Relaxed structures: Tl3AsSe3

In Tl3AsSe3, a fraction x of the Se atoms was replaced by S. Every composition used one cell of 7 atoms with 3 of these sites, and the atoms and the lattice relaxed.

Tl3AsSe3 (R3m), relaxed in PBEsol (Quantum ESPRESSO):
{"group": "R3m", "cell": {"a": 9.764, "c": 7.042}, "sites": [["As", "3a", 0, 0, 0.3081], ["Se", "9b", 0.0776, 0.5388, 0.8218], ["Tl", "9b", 0.077, 0.5385, 0.3791]]}
